Relaxed structures: InAl6P5As2

One point defect at a time was put into InAl6P5As2: Al vacancy (site 2 of 6); P vacancy (site 1 of 5); P-on-As antisite (next to 2 Al and 2 In). The perfect cell has 28 atoms. Its lattice was held, and the atoms relaxed.

A neutral Al vacancy (site 2 of 6) in InAl6P5As2 (Imm2), 28-atom cell, spin-polarized, relaxed in PBEsol (VASP):
27
Lattice="-3.955 3.9481 0 -3.955 -3.9481 0 -1.9775 -1.9741 19.5353" pbc="T T T"
P -3.961 -1.974 1.272
P -3.949 1.974 1.272
Al -5.932 -1.974 2.619
Al -1.977 -1.974 2.616
P -5.933 0 3.988
P -1.977 0 3.988
Al -3.955 -3.948 5.341
Al -3.955 0 5.338
As -3.955 -1.972 6.809
As -3.955 1.972 6.809
Al -5.932 -1.974 8.266
Al -1.977 -1.974 8.265
P -5.944 0 9.612
P -1.966 0 9.612
In -3.955 -3.948 11.22
In -3.955 0 11.176
As -7.91 -1.999 12.906
As -3.955 -1.949 12.906
Al -5.932 -1.974 14.4
Al -1.977 -1.974 14.401
P -5.859 -3.948 15.706
P -6.006 0 15.706
Al -3.955 0 16.876
P -3.955 -2.006 18.1
P -7.91 -1.942 18.1
Al -5.932 -1.974 19.416
Al -1.977 -1.974 19.416

A neutral P vacancy (site 1 of 5) in InAl6P5As2 (Imm2), 28-atom cell, relaxed in PBEsol (VASP):
27
Lattice="-3.955 3.9481 0 -3.955 -3.9481 0 -1.9775 -1.9741 19.5353" pbc="T T T"
Al -0.583 0.004 0.357
P -4.104 -1.827 1.209
P -4.105 1.834 1.209
Al -6.074 -1.97 2.599
Al -2.119 -1.971 2.599
P -6.037 0.004 3.961
P -2.053 0.004 3.96
Al -4.033 -3.945 5.344
Al -4.029 0.005 5.32
As -3.973 -1.964 6.793
As -3.97 1.972 6.799
Al -5.931 -1.97 8.273
Al -1.983 -1.97 8.267
P -5.884 -3.948 9.612
P -5.888 0.008 9.612
In -7.851 -0.015 11.21
In -3.896 0.022 11.206
As -7.736 -1.971 12.92
As -3.827 -1.969 12.872
Al -5.794 1.978 14.3
Al -5.734 -1.969 14.395
P -5.705 -3.996 15.718
P -5.703 0.058 15.719
Al -7.664 -0.089 17.108
Al -3.707 0.107 17.113
P -4.13 -1.968 18.216
Al -6.431 -1.973 18.989

A neutral P-on-As antisite (next to 2 Al and 2 In) in InAl6P5As2 (Imm2), 28-atom cell, relaxed in PBEsol (VASP):
28
Lattice="-3.955 3.9481 0 -3.955 -3.9481 0 -1.9775 -1.9741 19.5353" pbc="T T T"
Al -7.905 -0.001 0.013
Al -3.96 0.001 0.013
P -3.955 -1.974 1.357
P -3.955 1.974 1.359
Al -5.931 -1.975 2.7
Al -1.979 -1.973 2.7
P -5.932 0 4.045
P -1.977 0 4.047
Al -7.909 -0.005 5.391
Al -3.956 0.005 5.391
As -3.955 -1.974 6.831
As -3.955 1.974 6.849
Al -5.922 -1.974 8.285
Al -1.988 -1.974 8.285
P -5.932 0 9.611
P -1.977 0 9.611
In -7.91 -0.035 11.18
In -3.955 0.035 11.18
P -7.91 -1.974 12.796
As -3.955 -1.974 12.801
Al -5.979 -1.974 14.17
Al -5.886 1.974 14.17
P -5.932 -3.948 15.518
P -5.932 0 15.518
Al -3.955 -3.937 16.862
Al -3.955 -0.011 16.862
P -7.91 -1.974 18.197
P -3.955 -1.974 18.216
